Relaxed structures: Ge6TeSe5

One point defect at a time was put into Ge6TeSe5: Se vacancy (site 3 of 3); He interstitial. The perfect cell has 36 atoms. Its lattice was held, and the atoms relaxed.

Ge6TeSe5 (Cm), relaxed in LDA (SIESTA) (doubtful: it relaxed to a cell whose proportions differ from the given one's by over 8%):
{"group": "Cm", "cell": {"a": 7.064, "b": 11.943, "c": 6.895, "beta": 108.98}, "sites": [["Ge", "2a", 0.0041, 0.5, 0.4852], ["Ge", "2a", 0.4934, 0.5, 0.9977], ["Ge", "4b", 0.0033, 0.3257, 0.0045], ["Ge", "4b", 0.493, 0.3321, 0.4962], ["Se", "2a", 0.2844, 0.5, 0.2659], ["Se", "4b", 0.2831, 0.334, 0.7634], ["Se", "4b", 0.2837, 0.1639, 0.2621], ["Te", "2a", 0.2809, 0, 0.762]]}

A neutral Se vacancy (site 3 of 3) in Ge6TeSe5 (Cm), 36-atom cell, relaxed in r2SCAN (VASP):
35
Lattice="7.9263 2.281 -3.6254 -1.9878 8.0048 3.6254 7.9222 -4.5739 7.2328" pbc="T T T"
Ge 1.976 3.348 0.033
Ge 5.827 3.493 0.001
Ge 4.027 6.9 0.033
Ge 11.726 0.087 0.18
Se 0.087 2.185 1.341
Se 4.09 9.118 1.341
Se 3.953 2.333 1.379
Se 5.895 5.696 1.379
Te 1.901 5.759 1.539
Te 8.005 2.235 1.615
Ge -1.804 7.899 3.521
Ge 3.958 4.572 3.647
Ge 2.1 1.212 3.709
Ge 5.918 1.171 3.722
Ge 9.738 1.235 3.701
Ge 0.071 4.547 3.676
Ge 7.884 4.575 3.722
Ge 5.939 7.862 3.709
Ge 2.036 7.951 3.676
Ge 8.046 -2.197 3.797
Ge 11.864 4.416 3.797
Ge 12.306 -1.856 4.053
Ge 13.699 0.557 4.053
Se 7.88 0.09 5.042
Se 5.942 3.427 4.999
Se 9.801 3.416 5.042
Se 2.017 3.458 5.015
Se 0.092 6.804 4.972
Se 3.952 6.81 5.015
Se 3.942 0.074 5.104
Se 7.846 6.835 5.104
Ge 7.707 2.408 7.417
Se 5.846 1.182 8.773
Se 7.838 4.632 8.773
Te 3.863 4.627 8.936

A neutral Se vacancy (site 3 of 3) in Ge6TeSe5 (Cm), 36-atom cell, relaxed in PBEsol (GPAW):
35
Lattice="7.9166 2.2852 -3.3231 -1.9793 7.9986 3.3231 7.9163 -4.5705 6.6455" pbc="T T T"
Ge 5.806 3.504 -0.235
Ge 4.001 -0.002 0.027
Ge 11.779 0.055 -0.041
Ge 7.94 6.82 0.027
Se 0.052 2.268 1.372
Se 3.956 2.351 1.367
Te 1.95 5.73 1.445
Se 5.879 5.683 1.367
Se 4 9.105 1.372
Te 7.984 2.246 1.505
Ge 8.055 -2.211 3.318
Ge 2.121 1.174 3.298
Ge 11.88 4.414 3.318
Ge 3.973 4.562 3.327
Ge 5.981 7.86 3.298
Ge 5.921 1.118 3.368
Ge 9.781 1.209 3.394
Ge 7.93 4.597 3.368
Ge 12.14 -1.878 3.753
Ge 13.634 0.71 3.753
Se 5.92 3.438 4.737
Se 0.013 6.848 4.748
Se 3.934 0.023 4.752
Se 7.858 0.041 4.762
Se 1.971 3.453 4.757
Se 9.831 3.458 4.762
Se 3.933 6.85 4.757
Se 7.885 6.866 4.752
Ge 9.899 -1.242 6.582
Ge 7.82 2.341 6.584
Ge 11.962 2.332 6.582
Se 5.92 1.173 8.076
Se 7.881 4.57 8.076
Te 3.898 4.605 8.192
Ge 6.07 3.352 9.84

A neutral Se vacancy (site 3 of 3) in Ge6TeSe5 (Cm), 36-atom cell, relaxed in LDA (SIESTA) (doubtful: it relaxed to a cell whose proportions differ from the given one's by over 8%):
35
Lattice="7.9623 2.2983 -3.3405 -1.9907 8.0447 3.3405 7.9617 -4.5967 6.6799" pbc="T T T"
Ge 5.838 3.525 -0.247
Ge 4.027 0.004 0.027
Ge 11.862 0.047 -0.026
Ge 7.981 6.853 0.027
Se 0.051 2.286 1.378
Se 3.986 2.367 1.37
Se 5.915 5.707 1.37
Te 1.964 5.762 1.447
Se 4.018 9.155 1.378
Te 8.028 2.26 1.515
Ge 8.093 -2.225 3.342
Ge 2.116 1.177 3.318
Ge 11.945 4.447 3.342
Ge 4 4.586 3.349
Ge 6.011 7.922 3.318
Ge 5.948 1.126 3.385
Ge 9.846 1.211 3.416
Ge 7.971 4.629 3.385
Ge 12.183 -1.899 3.75
Ge 13.707 0.741 3.75
Se 3.959 0.017 4.785
Se 7.9 0.035 4.797
Se 1.983 3.467 4.784
Se 5.952 3.459 4.765
Se 9.891 3.484 4.797
Se 0.013 6.888 4.776
Se 3.96 6.892 4.784
Se 7.936 6.906 4.785
Ge 9.955 -1.233 6.607
Ge 7.879 2.346 6.618
Ge 12.017 2.338 6.607
Se 5.96 1.165 8.111
Se 7.942 4.599 8.111
Te 3.927 4.628 8.225
Ge 6.111 3.367 9.909

A neutral He interstitial in Ge6TeSe5 (Cm), 36-atom cell, relaxed in r2SCAN (VASP):
37
Lattice="7.9263 2.281 -3.6254 -1.9878 8.0048 3.6254 7.9222 -4.5739 7.2328" pbc="T T T"
Ge 8.027 2.314 -3.36
Ge 3.998 0.034 0.124
Ge 5.854 3.536 0.069
Ge 7.85 6.986 0.127
Ge 2.024 3.304 0.195
Ge 4.097 6.95 0.161
Ge 11.893 0.07 0.262
Se 4.034 2.302 1.404
Te 7.916 2.322 1.549
Se 5.953 5.751 1.484
Se 4.05 9.188 1.541
Te 2.066 5.714 1.613
Se 0.173 2.206 1.683
Ge 13.762 1.244 3.582
Ge 1.791 1.386 3.551
Ge 8.093 -2.226 3.729
Ge 10.008 1.162 3.698
Ge 11.872 4.523 3.651
Ge 3.802 4.772 3.663
Ge 6.009 7.912 3.745
Ge 12.005 -2.259 3.752
Ge 8.033 4.545 3.84
Ge 6.186 1.103 3.961
He 4.041 2.279 4.224
Se 11.973 0.013 5.029
Se 1.836 3.595 4.969
Se 3.959 6.906 5.047
Se 8.129 -0.005 5.13
Se 10.016 3.403 5.056
Se 0.085 6.882 5.142
Se 6.238 3.4 5.235
Se 7.979 6.873 5.172
Se 4.193 -0.139 5.386
Ge 7.791 2.424 7.212
Se 5.907 1.229 8.549
Se 7.956 4.586 8.657
Te 4.052 4.533 8.832

A neutral He interstitial in Ge6TeSe5 (Cm), 36-atom cell, relaxed in PBEsol (GPAW):
37
Lattice="7.9166 2.2852 -3.3231 -1.9793 7.9986 3.3231 7.9163 -4.5705 6.6455" pbc="T T T"
Ge 5.864 3.535 -0.055
Ge 4.006 0.07 0.039
Ge 11.831 0.054 0.015
Ge 2.043 3.343 -0.012
Ge 4.076 6.948 0.006
Ge 0.067 0.017 0.07
Ge 7.915 6.93 0.098
Se 4.032 2.337 1.342
Se 0.114 2.26 1.488
Te 7.956 2.306 1.493
Te 2.057 5.712 1.494
Se 5.965 5.7 1.484
Se 4.048 9.156 1.475
Ge 1.871 1.332 3.2
Ge 8.061 -2.239 3.299
Ge 9.97 1.191 3.347
Ge 13.776 1.228 3.29
Ge 5.982 7.943 3.309
Ge 11.92 -2.273 3.384
Ge 11.896 4.483 3.356
Ge 8 4.644 3.39
Ge 3.972 4.736 3.39
Ge 6.11 1.103 3.481
He 4.026 2.286 3.989
Se 8.019 0.013 4.794
Se 11.945 -0.003 4.774
Se 9.983 3.429 4.8
Se 1.929 3.543 4.773
Se 6.146 3.501 4.831
Se 0.102 6.888 4.819
Se 4.035 6.91 4.802
Se 8.004 6.903 4.803
Se 4.066 -0.138 4.893
Ge 7.841 2.378 6.611
Se 5.976 1.203 8.078
Se 7.976 4.549 8.106
Te 4.053 4.564 8.146
